Relaxed structures: Ga3Al2Sb3Bi2

In Ga3Al2Sb3Bi2, every Sb atom was replaced by N, P or As. Each began in the structure of Ga3Al2Sb3Bi2, and the atoms and the lattice relaxed within its symmetry.

Ga3Al2As3Bi2 (R3m), held on the lattice of Ga3Al2Sb3Bi2, relaxed in PBEsol (VASP):
{"group": "R3m", "cell": {"a": 4.393, "c": 53.799}, "sites": [["Al", "3a", 0, 0, 0.6049], ["Al", "3a", 0, 0, 0.8025], ["As", "3a", 0, 0, 0.0476], ["As", "3a", 0, 0, 0.6521], ["As", "3a", 0, 0, 0.8498], ["Bi", "3a", 0, 0, 0.251], ["Bi", "3a", 0, 0, 0.4487], ["Ga", "3a", 0, 0, 0.0001], ["Ga", "3a", 0, 0, 0.1978], ["Ga", "3a", 0, 0, 0.3954]]}
